Relaxed structures: HfSnO4

Biaxial strain was applied to HfSnO4 in the (100) plane. Positive strain is tensile. Indices refer to the conventional cell of the ordered crystal (C2/c). The atoms and the rest of the lattice relaxed, so that the only stress is the imposed one.

HfSnO4 (C2/c), relaxed in r2SCAN+SOC:
{"group": "C2/c", "cell": {"a": 6.839, "b": 10.555, "c": 5.045, "beta": 131.75}, "sites": [["Hf", "4e", 0, 0.1366, 0.75], ["O", "8f", 0.1788, 0.285, 0.1588], ["O", "8f", 0.2413, 0.0311, 0.2417], ["Sn", "4e", 0, 0.4013, 0.25]]}

HfSnO4 (C2/c), -0.75% biaxial strain in the (100) plane, relaxed in r2SCAN:
{"group": "C2/c", "cell": {"a": 6.836, "b": 10.475, "c": 5.009, "beta": 131.43}, "sites": [["Hf", "4e", 0, 0.1362, 0.75], ["O", "8f", 0.179, 0.284, 0.1594], ["O", "8f", 0.241, 0.0303, 0.2428], ["Sn", "4e", 0, 0.4008, 0.25]]}

HfSnO4 (C2/c), -0.75% biaxial strain in the (100) plane, relaxed in PBEsol:
{"group": "C2/c", "cell": {"a": 6.842, "b": 10.434, "c": 5.011, "beta": 131.52}, "sites": [["Hf", "4e", 0, 0.1351, 0.75], ["O", "8f", 0.1805, 0.2827, 0.1596], ["O", "8f", 0.2383, 0.0292, 0.2447], ["Sn", "4e", 0, 0.3992, 0.25]]}

HfSnO4 (C2/c), -0.75% biaxial strain in the (100) plane, relaxed in r2SCAN+SOC:
{"group": "C2/c", "cell": {"a": 6.835, "b": 10.475, "c": 5.007, "beta": 131.45}, "sites": [["Hf", "4e", 0, 0.1362, 0.75], ["O", "8f", 0.1791, 0.2841, 0.1595], ["O", "8f", 0.2409, 0.0304, 0.2427], ["Sn", "4e", 0, 0.4007, 0.25]]}

HfSnO4 (C2/c), +0.75% biaxial strain in the (100) plane, relaxed in r2SCAN:
{"group": "C2/c", "cell": {"a": 6.845, "b": 10.634, "c": 5.085, "beta": 132.05}, "sites": [["Hf", "4e", 0, 0.137, 0.75], ["O", "8f", 0.1785, 0.286, 0.1581], ["O", "8f", 0.2417, 0.0317, 0.2407], ["Sn", "4e", 0, 0.4019, 0.25]]}

HfSnO4 (C2/c), +0.75% biaxial strain in the (100) plane, relaxed in PBEsol:
{"group": "C2/c", "cell": {"a": 6.846, "b": 10.592, "c": 5.087, "beta": 132.11}, "sites": [["Hf", "4e", 0, 0.1359, 0.75], ["O", "8f", 0.1794, 0.2846, 0.1573], ["O", "8f", 0.2385, 0.0305, 0.2431], ["Sn", "4e", 0, 0.4004, 0.25]]}

HfSnO4 (C2/c), +0.75% biaxial strain in the (100) plane, relaxed in r2SCAN+SOC:
{"group": "C2/c", "cell": {"a": 6.845, "b": 10.634, "c": 5.083, "beta": 132.07}, "sites": [["Hf", "4e", 0, 0.1371, 0.75], ["O", "8f", 0.1787, 0.286, 0.1583], ["O", "8f", 0.2417, 0.0318, 0.2404], ["Sn", "4e", 0, 0.4018, 0.25]]}

HfSnO4 (C2/c), +1.5% biaxial strain in the (100) plane, relaxed in r2SCAN:
{"group": "C2/c", "cell": {"a": 6.853, "b": 10.713, "c": 5.087, "beta": 131.94}, "sites": [["Hf", "4e", 0, 0.3875, 0.25], ["O", "8f", 0.2294, 0.463, 0.1579], ["O", "8f", 0.2472, 0.2825, 0.7393], ["Sn", "4e", 0, 0.1525, 0.75]]}

HfSnO4 (C2/c), +1.5% biaxial strain in the (100) plane, relaxed in PBEsol:
{"group": "C2/c", "cell": {"a": 6.85, "b": 10.671, "c": 5.083, "beta": 131.89}, "sites": [["Hf", "4e", 0, 0.3862, 0.25], ["O", "8f", 0.2275, 0.4645, 0.1566], ["O", "8f", 0.2466, 0.2188, 0.2579], ["Sn", "4e", 0, 0.1509, 0.75]]}

HfSnO4 (C2/c), +1.5% biaxial strain in the (100) plane, relaxed in r2SCAN+SOC:
{"group": "C2/c", "cell": {"a": 6.852, "b": 10.713, "c": 5.085, "beta": 131.95}, "sites": [["Hf", "4e", 0, 0.3875, 0.25], ["O", "8f", 0.2294, 0.463, 0.1581], ["O", "8f", 0.2467, 0.2826, 0.7389], ["Sn", "4e", 0, 0.1524, 0.75]]}

HfSnO4 (C2/c), +1.5% biaxial strain in the (100) plane, other dimensions held, relaxed in r2SCAN:
{"group": "C2/c", "cell": {"a": 6.885, "b": 10.713, "c": 5.122, "beta": 132.16}, "sites": [["Hf", "4e", 0, 0.138, 0.75], ["O", "8f", 0.1781, 0.2873, 0.1572], ["O", "8f", 0.2427, 0.0327, 0.2386], ["Sn", "4e", 0, 0.4029, 0.25]]}

HfSnO4 (C2/c), +1.5% biaxial strain in the (100) plane, other dimensions held, relaxed in PBEsol:
{"group": "C2/c", "cell": {"a": 6.889, "b": 10.671, "c": 5.125, "beta": 132.24}, "sites": [["Hf", "4e", 0, 0.1366, 0.75], ["O", "8f", 0.1789, 0.2859, 0.1561], ["O", "8f", 0.2391, 0.0313, 0.2415], ["Sn", "4e", 0, 0.4012, 0.25]]}

HfSnO4 (C2/c), +1.5% biaxial strain in the (100) plane, other dimensions held, relaxed in r2SCAN+SOC:
{"group": "C2/c", "cell": {"a": 6.885, "b": 10.713, "c": 5.121, "beta": 132.18}, "sites": [["Hf", "4e", 0, 0.1381, 0.75], ["O", "8f", 0.1783, 0.2873, 0.1574], ["O", "8f", 0.2428, 0.0328, 0.2382], ["Sn", "4e", 0, 0.4029, 0.25]]}
